Computed properties of WMo2SSe5 (Cm)

The starting structure is that of MoSe2 (R3m), with 1/6 of the Se replaced by S and 1/3 of the Mo replaced by W in one ordered arrangement.

How was it computed?
We optimised the atoms and lattice with plane-wave HSE06+D3 in VASP, keeping the symmetry. For comparison we relaxed it with r2SCAN+D3(BJ) (VASP) and the machine-learned potential PET-OMAD-S+D3(BJ).

Computing times, on virtual CPUs of a shared Intel Xeon server
Method | k-points | One run
HSE06+D3 (VASP) | 4×2×4 | not given
r2SCAN+D3(BJ) (VASP) | 8×4×8 | not given
GLLB-SC (GPAW) | 8×4×8 | 2 min on 8 CPUs
TASK (VASP) | 8×4×8 | not given
PET-OMAD-S+D3(BJ) | n/a | under 1 s on 1 CPU
One run is the wall time to compute the 9-atom cell from scratch, at fixed geometry with those k-points, plus any analysis of its bands, orbitals and charges, which differs between methods. Semilocal runs correct the energies, forces and stresses of HSE06+D3 (VASP) for a coarse k-mesh, and a single run's time leaves them out.

Spin-orbit coupling is left out of the properties listed below, though the crystal holds W. The formation energy's elemental references include the S8 molecule. HSE06+D3 (VASP): In tests on layered crystals, this functional mostly had a layer's own lattice within 1%, but put the layers 2 to 3% too far apart. The HSE06+D3 k-mesh is coarse, which can put its gap about 0.1 eV off.

What does the calculation predict?
Band gap (eV): HSE06+D3 gives 1.49, r2SCAN+D3(BJ) gives 1.01
Formation energy (eV/atom): r2SCAN+D3(BJ) gives −0.761, PET-OMAD-S+D3(BJ) gives −0.728
Volume per atom (Å³): HSE06+D3 gives 19.82, r2SCAN+D3(BJ) gives 20.09, PET-OMAD-S+D3(BJ) gives 18.28
Bulk modulus (GPa): PET-OMAD-S+D3(BJ) gives 75

In HSE06+D3 the gap is indirect; the valence edge is mainly Mo d and W d.

What is known of its stability?
At 0 K, PET-OMAD-S+D3(BJ) finds no imaginary vibration in a supercell of 72 atoms.

Where are the atoms?
data_WMo2SSe5
_symmetry_space_group_name_H-M 'Cm'
_symmetry_Int_Tables_number 8
_cell_length_a 16.857
_cell_length_b 3.244
_cell_length_c 6.785
_cell_angle_alpha 90
_cell_angle_beta 105.93
_cell_angle_gamma 90
loop_
_atom_site_label
_atom_site_fract_x
_atom_site_fract_y
_atom_site_fract_z
S1 0.248 0 0.2321
Se1 0.8612 0 0.7494
Se2 0.9162 0 0.2587
Se3 0.1941 0 0.743
Se4 0.5276 0 0.7494
Se5 0.5852 0 0.2567
Mo1 0.1123 0 0.0015
Mo2 0.4448 0 0.0044
W1 0.7771 0 0.0018